Relaxed structures: Au2O3

One point defect at a time was put into Au2O3: O vacancy (2-fold site); H interstitial. The perfect cell has 30 atoms. Its lattice was held, and the atoms relaxed.

A neutral O vacancy (2-fold site) in Au2O3 (Fdd2), 30-atom cell, relaxed in r2SCAN (VASP):
29
Lattice="5.2789 0 5.8532 5.2789 0 -5.8532 -5.2789 6.4469 0" pbc="T T T"
O 2.639 3.223 -5.152
Au 4.044 2.663 -3.894
Au 1.235 3.784 -3.894
O 2.952 1.029 -3.467
O 2.327 5.418 -3.467
Au 6.475 0.563 -2.933
Au -1.196 5.884 -2.933
O 5.396 2.186 -2.432
O -0.117 4.261 -2.432
O 8.137 1.066 -1.487
O -2.858 5.381 -1.487
O 2.639 3.223 -1.197
Au 1.41 0.581 -0.97
Au 3.869 5.866 -0.97
O 0.203 2.159 -0.488
O 5.076 4.288 -0.488
O 5.279 0 -0.19
Au 4.046 2.629 0.037
Au 1.233 3.818 0.037
O 2.811 1.065 0.483
O 2.468 5.382 0.483
Au 6.718 0.574 1.015
Au -1.439 5.873 1.015
O 5.488 2.137 1.459
O -0.209 4.31 1.459
O 2.639 3.223 2.7
O 5.279 0 3.645
Au 4.051 2.633 3.937
Au 1.228 3.814 3.937

A neutral O vacancy (2-fold site) in Au2O3 (Fdd2), 30-atom cell, relaxed in PBEsol (Quantum ESPRESSO):
29
Lattice="5.2365 0 5.8821 5.2365 0 -5.8821 -5.2365 6.4136 0" pbc="T T T"
O 2.618 3.207 -5.184
Au 4.012 2.646 -3.916
Au 1.224 3.767 -3.916
O 2.914 1.023 -3.479
O 2.323 5.391 -3.479
Au 6.428 0.566 -2.953
Au -1.192 5.847 -2.953
O 5.34 2.175 -2.438
O -0.103 4.239 -2.438
O 8.057 1.061 -1.486
O -2.821 5.353 -1.486
O 2.618 3.207 -1.21
Au 1.398 0.58 -0.975
Au 3.839 5.833 -0.975
O 0.186 2.147 -0.484
O 5.051 4.266 -0.484
O 5.237 0 -0.201
Au 4.015 2.613 0.034
Au 1.222 3.8 0.034
O 2.773 1.062 0.491
O 2.464 5.352 0.491
Au 6.666 0.573 1.014
Au -1.429 5.84 1.014
O 5.429 2.124 1.471
O -0.193 4.289 1.471
O 2.618 3.207 2.708
O 5.237 0 3.657
Au 4.018 2.617 3.956
Au 1.218 3.797 3.956

A neutral H interstitial in Au2O3 (Fdd2), 30-atom cell, relaxed in r2SCAN (VASP):
31
Lattice="5.2789 0 5.8532 5.2789 0 -5.8532 -5.2789 6.4469 0" pbc="T T T"
O 2.687 3.235 -5.154
O 5.32 0.031 -4.166
Au 4.083 2.648 -3.9
Au 1.283 3.833 -3.913
O 2.865 1.095 -3.423
O 2.496 5.394 -3.446
Au 6.723 0.587 -2.91
Au -1.34 5.921 -2.88
O 5.5 2.17 -2.465
O -0.145 4.304 -2.487
O 8.142 1.045 -1.482
O -2.785 5.428 -1.474
O 2.675 3.224 -1.252
Au 1.437 0.606 -0.961
Au 3.909 5.854 -0.95
O 0.211 2.179 -0.524
O 5.132 4.281 -0.501
O 5.333 0.003 -0.26
Au 4.091 2.623 -0.02
Au 1.255 3.822 -0.024
O 2.875 1.062 0.456
O 2.489 5.369 0.497
Au 6.731 0.601 0.995
Au -1.361 5.86 0.976
O 5.517 2.183 1.425
O -0.148 4.285 1.429
H 2.946 3.984 2.036
O 2.64 3.206 2.555
O 5.306 0.006 3.652
Au 4.103 2.623 3.889
Au 1.243 3.853 3.909

A neutral H interstitial in Au2O3 (Fdd2), 30-atom cell, relaxed in PBEsol (Quantum ESPRESSO):
31
Lattice="5.2365 0 5.8821 5.2365 0 -5.8821 -5.2365 6.4136 0" pbc="T T T"
O 2.664 3.216 -5.183
O 5.276 0.029 -4.191
Au 4.051 2.631 -3.92
Au 1.271 3.813 -3.933
O 2.49 5.363 -3.456
O 2.827 1.088 -3.433
Au 6.669 0.583 -2.924
Au -1.331 5.886 -2.896
O 5.445 2.16 -2.471
O -0.132 4.279 -2.491
O 8.061 1.039 -1.483
O -2.746 5.398 -1.472
O 2.654 3.206 -1.265
Au 1.424 0.606 -0.969
Au 3.879 5.819 -0.958
O 0.191 2.164 -0.522
O 5.109 4.26 -0.498
O 5.29 0.002 -0.269
Au 4.058 2.609 -0.021
Au 1.243 3.801 -0.025
O 2.836 1.058 0.465
O 2.484 5.338 0.505
Au 6.677 0.598 0.998
Au -1.353 5.827 0.978
O 5.457 2.169 1.439
O -0.134 4.262 1.442
H 2.936 4.002 2.04
O 2.618 3.192 2.554
O 5.264 0.005 3.663
Au 4.065 2.605 3.899
Au 1.238 3.837 3.92
